Relaxed structures: CuAlTe2

Films of CuAlTe2 with (11-20) faces were cut to different thicknesses. Each has the bulk's composition, and bare surfaces. Indices refer to the conventional cell of the ordered crystal (R-3m). On the cubic axes of the simpler crystal in which Cu and Al aren't told apart, (11-20) is of the type {110}. The in-plane lattice was held at the bulk's, and all atoms relaxed.

The (11-20) surface of CuAlTe2 (R-3m), 4.0 Å film, relaxed in PBE (GPAW):
8
Lattice="6.9119 -0.0074 0 -2.3222 6.5502 0 0 0 15.0044" pbc="T T F"
Te 1.768 1.42 5.81
Te 2.725 5.191 5.81
Cu 6.863 0.027 6.622
Al 3.407 0.031 7.369
Al 2.246 3.306 7.635
Cu 5.702 3.302 8.382
Te 3.886 1.916 9.194
Te 0.607 4.695 9.194

The (11-20) surface of CuAlTe2 (R-3m), 6.0 Å film, relaxed in PBE (GPAW):
12
Lattice="6.9119 -0.0074 0 -2.3222 6.5502 0 0 0 17.0088" pbc="T T F"
Te 1.063 1.664 6.528
Te 3.43 4.947 6.528
Cu 5.702 3.302 6.638
Al 3.407 0.031 6.781
Cu 6.863 0.027 8.504
Te 4.587 1.786 8.504
Al 2.246 3.306 8.504
Te -0.094 4.825 8.504
Al 3.407 0.031 10.228
Cu 5.702 3.302 10.371
Te 1.063 1.664 10.481
Te 3.43 4.947 10.481

The (11-20) surface of CuAlTe2 (R-3m), 8.0 Å film, relaxed in PBE (GPAW):
16
Lattice="6.9119 -0.0074 0 -2.3222 6.5502 0 0 0 19.0132" pbc="T T F"
Te 1.764 1.421 4.128
Te 2.729 5.191 4.128
Cu 6.863 0.027 4.949
Al 3.407 0.031 5.682
Al 2.246 3.306 5.952
Cu 5.702 3.302 6.665
Te 3.896 1.917 7.503
Te 0.597 4.695 7.503
Te 1.758 1.42 11.51
Te 2.735 5.192 11.51
Cu 6.863 0.027 12.348
Al 3.407 0.031 13.061
Al 2.246 3.306 13.331
Cu 5.702 3.302 14.064
Te 3.89 1.915 14.886
Te 0.603 4.696 14.886
